Relaxed structures: ZrTiSi2

Hydrostatic pressure was applied to ZrTiSi2. The atoms and the lattice relaxed at each pressure.

ZrTiSi2 (Pmm2), at 5 GPa, relaxed in PBE (VASP) (doubtful):
{"group": "Pmm2", "cell": {"a": 3.75, "b": 3.854, "c": 4.355}, "sites": [["Si", "1b", 0, 0.5, 0.5506], ["Si", "1d", 0.5, 0.5, 0.0514], ["Ti", "1c", 0.5, 0, 0.5505], ["Zr", "1a", 0, 0, 0.0505]]}

ZrTiSi2 (started in Pmm2), at 10 GPa, relaxed in PBE (VASP) (doubtful):
{"group": "Pmmm", "cell": {"a": 3.716, "b": 3.833, "c": 4.272}, "sites": [["Si", "1f", 0.5, 0.5, 0], ["Si", "1g", 0, 0.5, 0.5], ["Ti", "1d", 0.5, 0, 0.5], ["Zr", "1a", 0, 0, 0]]}

ZrTiSi2 (started in Pmm2), at 15 GPa, relaxed in PBE (VASP) (doubtful):
{"group": "Pmmm", "cell": {"a": 3.683, "b": 3.814, "c": 4.205}, "sites": [["Si", "1f", 0.5, 0.5, 0], ["Si", "1g", 0, 0.5, 0.5], ["Ti", "1d", 0.5, 0, 0.5], ["Zr", "1a", 0, 0, 0]]}
